Relaxed structures: Mn5Fe3

One point defect at a time was put into Mn5Fe3: Fe vacancy (next to 4 Fe and 8 Mn); N interstitial. The perfect cell has 32 atoms. Its lattice was held, and the atoms relaxed.

A neutral Fe vacancy (next to 4 Fe and 8 Mn) in Mn5Fe3 (Cmmm), 32-atom cell, spin-polarized, relaxed in PBEsol (doubtful):
{"group": "Fmmm", "cell": {"a": 6.94, "b": 13.847, "c": 13.877}, "sites": [["Fe", "4b", 0, 0, 0.5], ["Fe", "8c", 0, 0.25, 0.25], ["Fe", "16j", 0.25, 0.25, 0.1245], ["Fe", "16n", 0.2499, 0, 0.1251], ["Mn", "8h", 0, 0.2471, 0.5], ["Mn", "8i", 0, 0, 0.2511], ["Mn", "16k", 0.25, 0.1276, 0.25], ["Mn", "16m", 0, 0.1247, 0.3753], ["Mn", "16m", 0, 0.125, 0.1251], ["Mn", "16o", 0.2436, 0.1204, 0]]}

A neutral N interstitial in Mn5Fe3 (Cmmm), 32-atom cell, spin-polarized, relaxed in PBEsol (doubtful):
{"group": "C2/m", "cell": {"a": 13.847, "b": 6.94, "c": 9.802, "beta": 134.94}, "sites": [["Fe", "4i", 0.1221, 0.5, 0.4948], ["Fe", "4i", 0.1235, 0, 0.4978], ["Fe", "4i", 0.1239, 0, 0.9963], ["Fe", "4i", 0.1314, 0.5, 0.998], ["Fe", "8j", 0, 0.2452, 0.7468], ["Mn", "4e", 0.25, 0.25, 0], ["Mn", "4f", 0.25, 0.25, 0.5], ["Mn", "4g", 0, 0.2325, 0], ["Mn", "4h", 0, 0.2498, 0.5], ["Mn", "4i", 0.1242, 0.5, 0.7497], ["Mn", "4i", 0.1259, 0, 0.75], ["Mn", "4i", 0.1265, 0, 0.2535], ["Mn", "4i", 0.1333, 0.5, 0.2657], ["Mn", "8j", 0.2468, 0.2553, 0.747], ["N", "2b", 0, 0.5, 0]]}
